Trigonal Lu2ScIn9 from first principles

The starting structure is that of LuIn3 (Pm-3m), with 1/3 of the Lu replaced by Sc in one ordered arrangement.

How was it computed?
Structure relaxed by PBE in the program VASP. Relaxed separately: the machine-learned potential PET-OMAD-S.

Computing times, on virtual CPUs of a shared server
Method | k-points | One run
PBE (VASP) | 6×6×4 | 2.6 min on 6 CPUs
PET-OMAD-S | n/a | under 1 s on 1 CPU
One run is the wall time to compute the 12-atom cell from scratch, at fixed geometry with those k-points, plus any analysis of its bands, orbitals and charges, which differs between methods.

The density of states is a broadened average over interpolated bands, and can be 20% or more from the value at the Fermi level itself. The k-mesh alone can make changes of about 3% in the density of states, so its trend here is hardly resolved.

Where are the atoms?
The crystal is trigonal, P-3m1 (No. 164), with a = 6.474 Å, c = 8.000 Å. Its sites are Sc 1a (0, 0, 0); In 6i (0.1655, 0.3311, 0.330), 3e (0, 1/2, 0); Lu 2d (2/3, 1/3, 0.337).

What is known of its stability?
At 0 K, PET-OMAD-S finds no imaginary vibration in a supercell of 48 atoms.

What does the calculation predict?
Property | PBE | PET-OMAD-S
Formation energy (eV/atom) | −0.315 | −0.368
Volume per atom (Å³) | 24.19 | 22.83
Bulk modulus (GPa) | n/a | 62
Density of states within 0.4 eV of E_F (states/eV per atom) | 0.44 | n/a

It has no band gap in PBE.